Crystal record: In8AlGaAs10 (Cm)

In8AlGaAs10 was built from In4AlAs5 (Imm2; itself made from InAs by substitution) by replacing 50% of the Al by Ga in an ordered pattern.

The geometry is from r2SCAN (VASP, 450 eV cutoff) under symmetry constraints. Single-point runs followed with the hybrid HSE06 (VASP). Values from PBEsol (GPAW) follow a separate relaxation.

Computing times, on virtual CPUs of a shared Intel Xeon server
Method | k-points | One run
r2SCAN (VASP) | 3×3×3 | not given
PBEsol (GPAW) | 3×3×3 | 4.7 min on 6 CPUs
r2SCAN+rVV10 (VASP) | 3×3×3 | not given
HSE06 (VASP) | 2×2×2 | not given
One run is the wall time to compute the 20-atom cell from scratch, at fixed geometry with those k-points, plus any analysis of its bands, orbitals and charges, which differs between methods.

data_In8AlGaAs10
_symmetry_space_group_name_H-M 'Cm'
_symmetry_Int_Tables_number 8
_cell_length_a 7.371
_cell_length_b 21.285
_cell_length_c 7.371
_cell_angle_alpha 90
_cell_angle_beta 109.49
_cell_angle_gamma 90
loop_
_atom_site_label
_atom_site_fract_x
_atom_site_fract_y
_atom_site_fract_z
Ga1 0.8764 0 0.1231
Al1 0.3764 0 0.6233
As1 0.4961 0.406 0.0038
As2 0.4958 0.0938 0.5043
As3 0.4963 0.3002 0.504
As4 0.4961 0.1998 0.0039
As5 0.0152 0 0.4849
As6 0.5147 0 0.9845
In1 0.3743 0.1974 0.626
In2 0.374 0.3026 0.1261
In3 0.3752 0.4037 0.6242
In4 0.3758 0.0963 0.1249

Property | Method and value
Band gap (eV) | r2SCAN gives 0.31, HSE06 gives 0.65, PBEsol gives 0.00
Formation energy (eV/atom) | r2SCAN gives −0.412, PBEsol gives −0.228
Volume per atom (Å³) | r2SCAN gives 27.25, PBEsol gives 26.98
Harmonic-mean electron mass (m_e) | r2SCAN gives 0.024
Harmonic-mean hole mass (m_e) | r2SCAN gives 0.06

In r2SCAN the valence edge is mainly As p; the conduction edge is mainly As s and In s. The tight-binding model GFN1-xTB has no result, as it failed a test of convergence.

At 0 K, the machine-learned potential MACE-MPA-0+D3(BJ) finds no imaginary vibration in a supercell of 80 atoms.